Relaxed structures: PbFCl

Biaxial strain was applied to PbFCl in the (100) plane. Positive strain is tensile. The atoms and the rest of the lattice relaxed, so that the only stress is the imposed one.

PbFCl (P4/nmm), -1% biaxial strain in the (100) plane, relaxed in PBEsol:
{"group": "Pmmn", "origin": 2, "cell": {"a": 4.028, "b": 4.111, "c": 7.121}, "sites": [["Cl", "2b", 0.25, 0.75, 0.6467], ["F", "2a", 0.25, 0.25, 0.0007], ["Pb", "2b", 0.25, 0.75, 0.2083]]}

PbFCl (P4/nmm), -2% biaxial strain in the (100) plane, relaxed in PBEsol:
{"group": "Pmmn", "origin": 2, "cell": {"a": 3.987, "b": 4.157, "c": 7.05}, "sites": [["Cl", "2b", 0.25, 0.75, 0.6467], ["F", "2a", 0.25, 0.25, 0.0014], ["Pb", "2b", 0.25, 0.75, 0.2092]]}

PbFCl (P4/nmm), -3% biaxial strain in the (100) plane, relaxed in PBEsol:
{"group": "Pmmn", "origin": 2, "cell": {"a": 3.946, "b": 4.204, "c": 6.978}, "sites": [["Cl", "2b", 0.25, 0.75, 0.647], ["F", "2a", 0.25, 0.25, 0.0023], ["Pb", "2b", 0.25, 0.75, 0.2101]]}

PbFCl (P4/nmm), -3% biaxial strain in the (100) plane, other dimensions held, relaxed in PBEsol:
{"group": "Pmmn", "origin": 2, "cell": {"a": 3.946, "b": 4.068, "c": 6.978}, "sites": [["Cl", "2b", 0.25, 0.75, 0.6453], ["F", "2a", 0.25, 0.25, 0.0016], ["Pb", "2b", 0.25, 0.75, 0.2115]]}
